Relaxed structures: YAg2

In YAg2, one Y atom in 9 was replaced by Sc, La or Ta. All runs used one cell of 27 atoms, in which the atoms and the lattice relaxed.

Sc substituting for Y in YAg2 (I4/mmm), 1 in 9, relaxed in LDA (VASP):
{"group": "I4/mmm", "cell": {"a": 10.844, "c": 8.965}, "sites": [["Ag", "4e", 0, 0, 0.3244], ["Ag", "16m", 0.1632, 0.1632, 0.169], ["Ag", "16n", 0, 0.3336, 0.329], ["Sc", "2a", 0, 0, 0], ["Y", "8h", 0.1669, 0.1669, 0.5], ["Y", "8i", 0, 0.332, 0]]}

La substituting for Y in YAg2 (I4/mmm), 1 in 9, relaxed in LDA (VASP):
{"group": "I4/mmm", "cell": {"a": 10.948, "c": 9.049}, "sites": [["Ag", "4e", 0, 0, 0.3336], ["Ag", "16m", 0.1695, 0.1695, 0.1729], ["Ag", "16n", 0, 0.3329, 0.328], ["La", "2a", 0, 0, 0], ["Y", "8h", 0.1667, 0.1667, 0.5], ["Y", "8i", 0, 0.3354, 0]]}

Ta substituting for Y in YAg2 (I4/mmm), 1 in 9, relaxed in LDA (VASP):
{"group": "I4/mmm", "cell": {"a": 10.826, "c": 8.93}, "sites": [["Ag", "4e", 0, 0, 0.3239], ["Ag", "16m", 0.1599, 0.1599, 0.1683], ["Ag", "16n", 0, 0.335, 0.3292], ["Ta", "2a", 0, 0, 0], ["Y", "8h", 0.1673, 0.1673, 0.5], ["Y", "8i", 0, 0.3313, 0]]}
